Relaxed structures: PdIn

A uniaxial stress strained PdIn along [110]. Positive strain is tensile. The atoms and the rest of the lattice relaxed, so that the only stress is the imposed one.

PdIn (Pm-3m), -1.6% uniaxial strain along [110], relaxed in r2SCAN (our DFT code):
{"group": "Cmmm", "cell": {"a": 4.546, "b": 4.631, "c": 3.299}, "sites": [["In", "2c", 0, 0.5, 0.5], ["Pd", "2a", 0, 0, 0]]}

PdIn (Pm-3m), -1.6% uniaxial strain along [110], relaxed in PBEsol (our DFT code):
{"group": "Cmmm", "cell": {"a": 4.518, "b": 4.593, "c": 3.286}, "sites": [["In", "2c", 0, 0.5, 0.5], ["Pd", "2a", 0, 0, 0]]}

PdIn (Pm-3m), -1.6% uniaxial strain along [110], relaxed in mBEEF (VASP):
{"group": "Cmmm", "cell": {"a": 4.528, "b": 4.618, "c": 3.283}, "sites": [["In", "2c", 0, 0.5, 0.5], ["Pd", "2a", 0, 0, 0]]}

PdIn (Pm-3m), -1.6% uniaxial strain along [110], relaxed in HSE06 (our DFT code):
{"group": "Cmmm", "cell": {"a": 4.551, "b": 4.625, "c": 3.307}, "sites": [["In", "2c", 0, 0.5, 0.5], ["Pd", "2a", 0, 0, 0]]}

PdIn (Pm-3m), -1.6% uniaxial strain along [110], relaxed in LDA (SIESTA):
{"group": "Cmmm", "cell": {"a": 4.495, "b": 4.57, "c": 3.271}, "sites": [["In", "2c", 0, 0.5, 0.5], ["Pd", "2a", 0, 0, 0]]}

PdIn (Pm-3m), -0.8% uniaxial strain along [110], relaxed in r2SCAN (our DFT code):
{"group": "Cmmm", "cell": {"a": 4.583, "b": 4.626, "c": 3.282}, "sites": [["In", "2c", 0, 0.5, 0.5], ["Pd", "2a", 0, 0, 0]]}

PdIn (Pm-3m), -0.8% uniaxial strain along [110], relaxed in PBEsol (our DFT code):
{"group": "Cmmm", "cell": {"a": 4.555, "b": 4.592, "c": 3.267}, "sites": [["In", "2c", 0, 0.5, 0.5], ["Pd", "2a", 0, 0, 0]]}

PdIn (Pm-3m), -0.8% uniaxial strain along [110], relaxed in mBEEF (VASP):
{"group": "Cmmm", "cell": {"a": 4.565, "b": 4.612, "c": 3.267}, "sites": [["In", "2c", 0, 0.5, 0.5], ["Pd", "2a", 0, 0, 0]]}

PdIn (Pm-3m), -0.8% uniaxial strain along [110], relaxed in HSE06 (our DFT code):
{"group": "Cmmm", "cell": {"a": 4.588, "b": 4.628, "c": 3.285}, "sites": [["In", "2c", 0, 0.5, 0.5], ["Pd", "2a", 0, 0, 0]]}

PdIn (Pm-3m), -0.8% uniaxial strain along [110], relaxed in LDA (SIESTA):
{"group": "Cmmm", "cell": {"a": 4.532, "b": 4.569, "c": 3.251}, "sites": [["In", "2c", 0, 0.5, 0.5], ["Pd", "2a", 0, 0, 0]]}

PdIn (Pm-3m), +0.8% uniaxial strain along [110], relaxed in r2SCAN (our DFT code):
{"group": "Cmmm", "cell": {"a": 4.616, "b": 4.657, "c": 3.25}, "sites": [["In", "2c", 0, 0.5, 0.5], ["Pd", "2a", 0, 0, 0]]}

PdIn (Pm-3m), +0.8% uniaxial strain along [110], relaxed in PBEsol (our DFT code):
{"group": "Cmmm", "cell": {"a": 4.592, "b": 4.628, "c": 3.227}, "sites": [["In", "2c", 0, 0.5, 0.5], ["Pd", "2a", 0, 0, 0]]}

PdIn (Pm-3m), +0.8% uniaxial strain along [110], relaxed in mBEEF (VASP):
{"group": "Cmmm", "cell": {"a": 4.592, "b": 4.639, "c": 3.242}, "sites": [["In", "2c", 0, 0.5, 0.5], ["Pd", "2a", 0, 0, 0]]}

PdIn (Pm-3m), +0.8% uniaxial strain along [110], relaxed in HSE06 (our DFT code):
{"group": "Cmmm", "cell": {"a": 4.625, "b": 4.662, "c": 3.255}, "sites": [["In", "2c", 0, 0.5, 0.5], ["Pd", "2a", 0, 0, 0]]}

PdIn (Pm-3m), +0.8% uniaxial strain along [110], relaxed in LDA (SIESTA):
{"group": "Cmmm", "cell": {"a": 4.568, "b": 4.605, "c": 3.21}, "sites": [["In", "2c", 0, 0.5, 0.5], ["Pd", "2a", 0, 0, 0]]}

PdIn (Pm-3m), +1.6% uniaxial strain along [110], relaxed in r2SCAN (our DFT code):
{"group": "Cmmm", "cell": {"a": 4.614, "b": 4.694, "c": 3.234}, "sites": [["In", "2c", 0, 0.5, 0.5], ["Pd", "2a", 0, 0, 0]]}

PdIn (Pm-3m), +1.6% uniaxial strain along [110], relaxed in PBEsol (our DFT code):
{"group": "Cmmm", "cell": {"a": 4.592, "b": 4.665, "c": 3.209}, "sites": [["In", "2c", 0, 0.5, 0.5], ["Pd", "2a", 0, 0, 0]]}

PdIn (Pm-3m), +1.6% uniaxial strain along [110], relaxed in LDA (GPAW):
{"group": "Cmmm", "cell": {"a": 4.542, "b": 4.616, "c": 3.176}, "sites": [["In", "2c", 0, 0.5, 0.5], ["Pd", "2a", 0, 0, 0]]}

PdIn (Pm-3m), +1.6% uniaxial strain along [110], relaxed in mBEEF (VASP):
{"group": "Cmmm", "cell": {"a": 4.587, "b": 4.675, "c": 3.229}, "sites": [["In", "2c", 0, 0.5, 0.5], ["Pd", "2a", 0, 0, 0]]}

PdIn (Pm-3m), +1.6% uniaxial strain along [110], relaxed in HSE06 (our DFT code):
{"group": "Cmmm", "cell": {"a": 4.628, "b": 4.699, "c": 3.234}, "sites": [["In", "2c", 0, 0.5, 0.5], ["Pd", "2a", 0, 0, 0]]}

PdIn (Pm-3m), +1.6% uniaxial strain along [110], other dimensions held, relaxed in r2SCAN (our DFT code):
{"group": "Cmmm", "cell": {"a": 4.62, "b": 4.694, "c": 3.267}, "sites": [["In", "2c", 0, 0.5, 0.5], ["Pd", "2a", 0, 0, 0]]}

PdIn (Pm-3m), +1.6% uniaxial strain along [110], other dimensions held, relaxed in PBEsol (our DFT code):
{"group": "Cmmm", "cell": {"a": 4.591, "b": 4.665, "c": 3.247}, "sites": [["In", "2c", 0, 0.5, 0.5], ["Pd", "2a", 0, 0, 0]]}

PdIn (Pm-3m), +1.6% uniaxial strain along [110], other dimensions held, relaxed in mBEEF (VASP):
{"group": "Cmmm", "cell": {"a": 4.602, "b": 4.675, "c": 3.254}, "sites": [["In", "2c", 0, 0.5, 0.5], ["Pd", "2a", 0, 0, 0]]}

PdIn (Pm-3m), +1.6% uniaxial strain along [110], other dimensions held, relaxed in HSE06 (our DFT code):
{"group": "Cmmm", "cell": {"a": 4.625, "b": 4.699, "c": 3.271}, "sites": [["In", "2c", 0, 0.5, 0.5], ["Pd", "2a", 0, 0, 0]]}

PdIn (Pm-3m), +1.6% uniaxial strain along [110], other dimensions held, relaxed in LDA (SIESTA):
{"group": "Cmmm", "cell": {"a": 4.568, "b": 4.641, "c": 3.23}, "sites": [["In", "2c", 0, 0.5, 0.5], ["Pd", "2a", 0, 0, 0]]}
